Magnetic moments of Cr4Ir7Ge6 (Im-3m)

The starting structure is that of Mn4Ir7Ge6 (Im-3m), with Mn replaced by Cr.

Method
VASP relaxed the atoms and the lattice in PBE, with PBE PAW potentials (Cr_pv, Ge_d, Ir), a 520 eV cutoff, Gaussian smearing of 0.1 eV and 5×5×5 k-points along the computed cell's own vectors. The spins are collinear and spin–orbit coupling is left out, so no moment has an orbital part. An atom's moment is the part within a sphere round it, so the atoms' moments needn't add up to the cell's. In a test, such moments on V to Ni lay typically 0.2 to 0.4 μB from measured ordered moments. In a test, a search of spin orders like the one below ended with antiparallel spins for three in four known antiferromagnets, and with parallel ones for seven in eight ferromagnets.

Computing times, on virtual CPUs of a shared Intel Xeon server
Method | k-points | Work | Runs | Total CPU time
PBE (VASP) | 5×5×5 | 1 cell of 17 atoms, relaxed | 4 | 67 min
A total includes any relaxation, mostly from another method's geometry, and further runs for band edges, spin states, other properties or references, whose cells and meshes can differ.

The PBE formation energy is against the pure elements, each relaxed by the same method, and has no fitted corrections. In a test on known compounds, such values lay typically 0.05 eV per atom from measured enthalpies, and over 0.18 in one case of ten. It doesn't show whether the crystal is stable against other compounds.

Structure
The crystal is cubic, Im-3m (No. 229), with a = 8.047 Å. These and the sites are of the conventional cell, and the computed one has 17 atoms.

Element | Site | Position | Spin moment in PBE (μB)
Cr | 8c | 1/4, 1/4, 1/4 | 3.18
Ge | 12e | 0, 0, 0.3064 | −0.07
Ir | 12d | 0, 1/4, 1/2 | 0.08
Ir | 2a | 0, 0, 0 | 0.08

Results
Net spin moment of the 17-atom cell: PBE gives 13.62 μB
Formation energy: PBE gives −0.154 eV/atom
Volume: PBE gives 15.33 Å³ per atom

In PBE the state given has parallel spins, and no gap or one of under 0.1 eV. Its spins started with sizes of 3 μB on Cr. The crystal was first relaxed from a start with parallel spins, and two other patterns of signs were then tried at that geometry. The first state is the one given. The nearest other had antiparallel spins that don't cancel, with a net moment of 6.71 μB for this cell, and lay 71 meV per atom of Cr above it. An order that wasn't tried may lie lower. The relaxation kept the symmetry of the atoms and their starting spins. Any distortions of under 0.02 Å were then averaged out.